Relaxed structures: S

Hydrostatic pressure was applied to S. The atoms and the lattice relaxed at each pressure.

S (P21/c), relaxed in r2SCAN+D3(BJ) (VASP):
{"group": "P2_1/c", "cell": {"a": 9.716, "b": 7.702, "c": 9.319, "beta": 102.4}, "sites": [["S", "4e", 0.0347, 0.1123, 0.3339], ["S", "4e", 0.1203, 0.1812, 0.9578], ["S", "4e", 0.1844, 0.5857, 0.9025], ["S", "4e", 0.2768, 0.0904, 0.8629], ["S", "4e", 0.2791, 0.6206, 0.7368], ["S", "4e", 0.4367, 0.2219, 0.4291], ["S", "4e", 0.444, 0.0788, 0.2551]]}

S (P21/c), relaxed in rev-vdW-DF2 (VASP):
{"group": "P2_1/c", "cell": {"a": 9.796, "b": 7.765, "c": 9.034, "beta": 102.59}, "sites": [["S", "4e", 0.0334, 0.1169, 0.3282], ["S", "4e", 0.1202, 0.1743, 0.955], ["S", "4e", 0.1838, 0.5818, 0.9047], ["S", "4e", 0.2767, 0.0886, 0.8532], ["S", "4e", 0.2779, 0.6223, 0.7325], ["S", "4e", 0.4354, 0.2215, 0.4317], ["S", "4e", 0.4477, 0.0749, 0.254]]}

S (P21/c), at 2 GPa, relaxed in r2SCAN+D3(BJ) (VASP) (doubtful):
{"group": "P2_1/c", "cell": {"a": 9.391, "b": 7.479, "c": 8.894, "beta": 103.3}, "sites": [["S", "4e", 0.0293, 0.1111, 0.3333], ["S", "4e", 0.1174, 0.1757, 0.963], ["S", "4e", 0.1846, 0.591, 0.9077], ["S", "4e", 0.2764, 0.0832, 0.8609], ["S", "4e", 0.2782, 0.6264, 0.7318], ["S", "4e", 0.4412, 0.2242, 0.4345], ["S", "4e", 0.4493, 0.0757, 0.2532]]}

S (P21/c), at 2 GPa, relaxed in rev-vdW-DF2 (VASP):
{"group": "P2_1/c", "cell": {"a": 9.478, "b": 7.573, "c": 8.581, "beta": 103.79}, "sites": [["S", "4e", 0.0278, 0.1168, 0.3266], ["S", "4e", 0.1181, 0.1679, 0.9595], ["S", "4e", 0.1838, 0.585, 0.9108], ["S", "4e", 0.2753, 0.0817, 0.8476], ["S", "4e", 0.2771, 0.627, 0.7276], ["S", "4e", 0.4396, 0.2255, 0.4372], ["S", "4e", 0.4536, 0.0709, 0.253]]}

S (P21/c), at 4 GPa, relaxed in r2SCAN+D3(BJ) (VASP) (doubtful):
{"group": "P2_1/c", "cell": {"a": 9.225, "b": 7.388, "c": 8.598, "beta": 103.92}, "sites": [["S", "4e", 0.0267, 0.1116, 0.3316], ["S", "4e", 0.1162, 0.1716, 0.9646], ["S", "4e", 0.1846, 0.5916, 0.9113], ["S", "4e", 0.2755, 0.0799, 0.856], ["S", "4e", 0.2778, 0.6283, 0.7285], ["S", "4e", 0.4429, 0.2263, 0.4376], ["S", "4e", 0.4528, 0.0728, 0.2526]]}

S (P21/c), at 4 GPa, relaxed in rev-vdW-DF2 (VASP):
{"group": "P2_1/c", "cell": {"a": 9.3, "b": 7.479, "c": 8.313, "beta": 104.57}, "sites": [["S", "4e", 0.0249, 0.1175, 0.325], ["S", "4e", 0.1174, 0.1642, 0.9623], ["S", "4e", 0.1838, 0.5855, 0.9143], ["S", "4e", 0.2743, 0.0784, 0.8431], ["S", "4e", 0.2763, 0.6292, 0.7242], ["S", "4e", 0.4416, 0.2275, 0.4404], ["S", "4e", 0.4569, 0.068, 0.2528]]}

S (P21/c), at 8 GPa, relaxed in r2SCAN+D3(BJ) (VASP):
{"group": "P2_1/c", "cell": {"a": 9.01, "b": 7.291, "c": 8.19, "beta": 104.9}, "sites": [["S", "4e", 0.0234, 0.1137, 0.3284], ["S", "4e", 0.1154, 0.1658, 0.9667], ["S", "4e", 0.1844, 0.5902, 0.9165], ["S", "4e", 0.2738, 0.0759, 0.8473], ["S", "4e", 0.2771, 0.6299, 0.724], ["S", "4e", 0.4443, 0.2298, 0.4417], ["S", "4e", 0.4575, 0.0685, 0.2527]]}

S (P21/c), at 8 GPa, relaxed in rev-vdW-DF2 (VASP):
{"group": "P2_1/c", "cell": {"a": 9.054, "b": 7.359, "c": 7.98, "beta": 105.56}, "sites": [["S", "4e", 0.0208, 0.1187, 0.3221], ["S", "4e", 0.1165, 0.1602, 0.9668], ["S", "4e", 0.1837, 0.5857, 0.9185], ["S", "4e", 0.2727, 0.0743, 0.8375], ["S", "4e", 0.2755, 0.6311, 0.7189], ["S", "4e", 0.4437, 0.2301, 0.4451], ["S", "4e", 0.4615, 0.0647, 0.2529]]}
